InAu2Bi (Pm)

The starting structure is a calculated one from the Alexandria database (agm003285160).

How was it computed?
We optimised the atoms and lattice with plane-wave PBEsol in our DFT code, keeping the symmetry. For comparison we relaxed it with the hybrid HSE06 (our DFT code) and r2SCAN (our DFT code).

Computing times, on virtual CPUs of a shared Intel Xeon server
Method | k-points | One run
PBEsol (our DFT code) | 10×8×7 | 3.7 min on 1 CPU
MS1 (VASP) | 10×8×7 | not given
r2SCAN (our DFT code) | 10×8×7 | 3.5 min on 1 CPU
HSEsol (our DFT code) | 8×7×6 | 4.1 min on 6 CPUs
HSE06 (our DFT code) | 8×7×6 | 3.6 min on 6 CPUs
One run is the wall time to compute the 4-atom cell from scratch, at fixed geometry with those k-points, plus any analysis of its bands, orbitals and charges, which differs between methods.

The Fermi velocity is from interpolated bands, which at times puts it 10 to 20% too low. HSE06 tends to make a metal's bands too wide and its moments too large, so a GGA is often nearer to measurement. The density of states is a broadened average over interpolated bands, and can be 20% or more from the value at the Fermi level itself.

Where are the atoms?
{"space_group": "Pm (No. 6)", "abc_angstrom": [4.018, 4.115, 5.724], "angles": [90, 109.3, 90], "sites": [["In", "1a", 0.731, 0, 0.4657], ["Au", "1a", 0.9812, 0, 0.9989], ["Au", "1b", 0.1837, 0.5, 0.3631], ["Bi", "1b", 0.4342, 0.5, 0.8906]]}

What is known of its stability?
At 0 K, PBEsol finds no imaginary vibration at the zone centre. The machine-learned potential MACE-MPA-0 relaxes the crystal into a higher symmetry, or very nearly so.

What does the calculation predict?
Formation energy (eV/atom): PBEsol gives −0.123, HSE06 gives −0.101, r2SCAN gives −0.110
Volume per atom (Å³): PBEsol gives 22.33, HSE06 gives 22.86, r2SCAN gives 23.09
Bulk modulus (GPa): r2SCAN gives 80
Density of states at E_F (states/eV per atom): PBEsol gives 0.39, HSE06 gives 0.35, r2SCAN gives 0.38
Highest phonon at Γ (cm⁻¹): PBEsol gives 121, HSE06 gives 118, r2SCAN gives 120
Mean Fermi velocity (10⁵ m/s): PBEsol gives 9.4, HSE06 gives 9.6, r2SCAN gives 9.4

It has no band gap in PBEsol. It has none in HSEsol or HSE06 either.